Relaxed structures: MoB

A uniaxial stress strained MoB along [110]. Positive strain is tensile. The atoms and the rest of the lattice relaxed, so that the only stress is the imposed one.

MoB (I41/amd), -1% uniaxial strain along [110], relaxed in PBEsol (VASP):
{"group": "Fddd", "origin": 2, "cell": {"a": 4.346, "b": 4.396, "c": 16.947}, "sites": [["B", "16g", 0.125, 0.125, 0.2805], ["Mo", "16g", 0.125, 0.125, 0.4281]]}

MoB (I41/amd), +1% uniaxial strain along [110], relaxed in PBEsol (VASP):
{"group": "Fddd", "origin": 2, "cell": {"a": 4.384, "b": 4.434, "c": 16.85}, "sites": [["B", "16g", 0.125, 0.125, 0.4694], ["Mo", "16g", 0.125, 0.125, 0.3219]]}

MoB (I41/amd), +2% uniaxial strain along [110], relaxed in PBEsol (VASP):
{"group": "Fddd", "origin": 2, "cell": {"a": 4.379, "b": 4.478, "c": 16.803}, "sites": [["B", "16g", 0.125, 0.125, 0.4694], ["Mo", "16g", 0.125, 0.125, 0.3219]]}

MoB (I41/amd), +2% uniaxial strain along [110], other dimensions held, relaxed in PBEsol (VASP):
{"group": "Fddd", "origin": 2, "cell": {"a": 4.39, "b": 4.478, "c": 16.897}, "sites": [["B", "16g", 0.125, 0.125, 0.4694], ["Mo", "16g", 0.125, 0.125, 0.3218]]}
